Relaxed structures: Cu3Au5

One point defect at a time was put into Cu3Au5: Cu vacancy (next to 10 Au and 2 Cu); Au-on-Cu antisite (next to 8 Au and 4 Cu); N interstitial. The perfect cell has 32 atoms. Its lattice was held, and the atoms relaxed.

A neutral Cu vacancy (next to 10 Au and 2 Cu) in Cu3Au5 (I4/mmm), 32-atom cell, relaxed in PBEsol (Quantum ESPRESSO):
{"group": "Fmmm", "cell": {"a": 11.238, "b": 11.238, "c": 15.228}, "sites": [["Au", "8c", 0, 0.25, 0.25], ["Au", "8g", 0.2479, 0, 0], ["Au", "32p", 0.1238, 0.1244, 0.1241], ["Au", "32p", 0.1255, 0.125, 0.3751], ["Cu", "4b", 0, 0, 0.5], ["Cu", "8d", 0.25, 0, 0.25], ["Cu", "8e", 0.25, 0.25, 0], ["Cu", "8f", 0.25, 0.25, 0.25], ["Cu", "8h", 0, 0.2484, 0.5], ["Cu", "8i", 0, 0, 0.2492]]}

A neutral Au-on-Cu antisite (next to 8 Au and 4 Cu) in Cu3Au5 (I4/mmm), 32-atom cell, relaxed in PBEsol (Quantum ESPRESSO):
{"group": "I4/mmm", "cell": {"a": 7.946, "c": 15.228}, "sites": [["Au", "2a", 0, 0, 0], ["Au", "4c", 0, 0.5, 0], ["Au", "4e", 0, 0, 0.251], ["Au", "16n", 0, 0.2489, 0.376], ["Au", "16n", 0, 0.2546, 0.1291], ["Cu", "2b", 0, 0, 0.5], ["Cu", "4d", 0, 0.5, 0.25], ["Cu", "8f", 0.25, 0.25, 0.25], ["Cu", "8h", 0.2497, 0.2497, 0.5]]}

A neutral N interstitial in Cu3Au5 (I4/mmm), 32-atom cell, relaxed in PBEsol (Quantum ESPRESSO):
{"group": "Imm2", "cell": {"a": 7.946, "b": 15.228, "c": 7.946}, "sites": [["Au", "2a", 0, 0, 0.7487], ["Au", "2b", 0, 0.5, 0.7649], ["Au", "4d", 0, 0.1164, 0.0099], ["Au", "4d", 0, 0.1295, 0.5105], ["Au", "4d", 0, 0.2474, 0.2489], ["Au", "4d", 0, 0.3541, 0.5248], ["Au", "4d", 0, 0.3738, 0.0054], ["Au", "8e", 0.2477, 0.1231, 0.2601], ["Au", "8e", 0.2481, 0.3733, 0.2606], ["Cu", "2a", 0, 0, 0.2668], ["Cu", "2b", 0, 0.5, 0.2269], ["Cu", "4c", 0.2409, 0.5, 0.504], ["Cu", "4c", 0.2467, 0, 0.5092], ["Cu", "4d", 0, 0.2442, 0.7735], ["Cu", "8e", 0.2414, 0.2516, 0.0063], ["N", "2b", 0, 0.5, 0.4621]]}
